Relaxed structures: SiGeO4

Shear strain was applied to SiGeO4 between [100] and [001]. The strain is the decrease of the right angle between them, in hundredths of a radian. Only the atoms relaxed in the strained cells.

SiGeO4 (I-4), relaxed in HSE06 (VASP):
{"group": "I-4", "cell": {"a": 5.042, "c": 7.47}, "sites": [["Ge", "2d", 0, 0.5, 0.75], ["O", "8g", 0.1152, 0.7598, 0.8793], ["Si", "2a", 0, 0, 0]]}

SiGeO4 (I-4), +1.8% shear strain between [100] and [001], relaxed in HSE06 (VASP):
6
Lattice="0 0 -5.0416 -5.0416 -0.0451 0 2.5547 3.7578 -2.5208" pbc="T T T"
O -1.915 2.772 -6.375
O -3.822 0.868 -5.597
Ge -2.51 1.845 -5.043
O -1.203 0.89 -4.437
O 1.967 2.895 -3.755
Si -5.036 -0.045 0

SiGeO4 (I-4), +1.8% shear strain between [100] and [001], relaxed in PBEsol (VASP):
6
Lattice="0 0 -4.9921 -4.9921 -0.0449 0 2.5296 3.7461 -2.4961" pbc="T T T"
O -1.824 2.767 -6.312
Ge -2.485 1.84 -4.993
O -1.189 0.887 -4.323
O 1.874 2.885 -3.714
O -3.786 0.864 -0.626
Si -4.987 -0.045 0

SiGeO4 (I-4), +1.8% shear strain between [100] and [001], relaxed in r2SCAN (VASP):
6
Lattice="0 0 -4.9693 -4.9693 -0.045 0 2.518 3.7491 -2.4846" pbc="T T T"
O -1.821 2.77 -6.286
Ge -2.474 1.841 -4.97
O -1.18 0.888 -4.308
O 1.871 2.887 -3.695
O -3.771 0.863 -0.617
Si -4.964 -0.045 0

SiGeO4 (I-4), +3.6% shear strain between [100] and [001], relaxed in HSE06 (VASP):
6
Lattice="0 0 -5.0416 -5.0416 -0.0901 0 2.5885 3.7803 -2.5208" pbc="T T T"
O -1.894 2.71 -6.4
O -3.813 0.832 -5.569
Ge -2.499 1.824 -5.043
O -1.194 0.88 -4.416
O 1.997 2.958 -3.779
Si -2.443 3.69 -2.522

SiGeO4 (I-4), +3.6% shear strain between [100] and [001], relaxed in PBEsol (VASP):
6
Lattice="0 0 -4.9921 -4.9921 -0.0899 0 2.5631 3.7686 -2.4961" pbc="T T T"
O -1.801 2.708 -6.333
Ge -2.475 1.818 -4.994
O -1.18 0.877 -4.304
O 1.903 2.943 -3.735
Si -2.419 3.678 -2.497
O -3.777 0.829 -0.602

SiGeO4 (I-4), +3.6% shear strain between [100] and [001], relaxed in r2SCAN (VASP):
6
Lattice="0 0 -4.9693 -4.9693 -0.0899 0 2.5514 3.7716 -2.4846" pbc="T T T"
O -1.798 2.712 -6.307
O -3.763 0.829 -5.563
Ge -2.464 1.82 -4.971
O -1.172 0.877 -4.289
O 1.899 2.945 -3.715
Si -2.407 3.681 -2.485

SiGeO4 (I-4), +5.4% shear strain between [100] and [001], relaxed in HSE06 (VASP):
6
Lattice="0 0 -5.0416 -5.0416 -0.1352 0 2.6224 3.8029 -2.5208" pbc="T T T"
O -1.875 2.65 -6.423
O -3.804 0.797 -5.54
Ge -2.488 1.802 -5.045
O -1.186 0.869 -4.397
O 2.029 3.018 -3.802
Si -2.404 3.667 -2.522

SiGeO4 (I-4), +5.4% shear strain between [100] and [001], relaxed in PBEsol (VASP):
6
Lattice="0 0 -4.9921 -4.9921 -0.1348 0 2.5966 3.791 -2.4961" pbc="T T T"
O -1.781 2.651 -6.354
O -3.768 0.794 -5.569
Ge -2.465 1.796 -4.995
O -1.172 0.866 -4.287
O 1.934 3 -3.755
Si -2.38 3.655 -2.497

SiGeO4 (I-4), +5.4% shear strain between [100] and [001], relaxed in r2SCAN (VASP):
6
Lattice="0 0 -4.9693 -4.9693 -0.1349 0 2.5847 3.7941 -2.4846" pbc="T T T"
O -1.778 2.655 -6.327
O -3.753 0.794 -5.538
Ge -2.454 1.798 -4.973
O -1.164 0.867 -4.272
O 1.93 3.002 -3.736
Si -2.369 3.658 -2.486
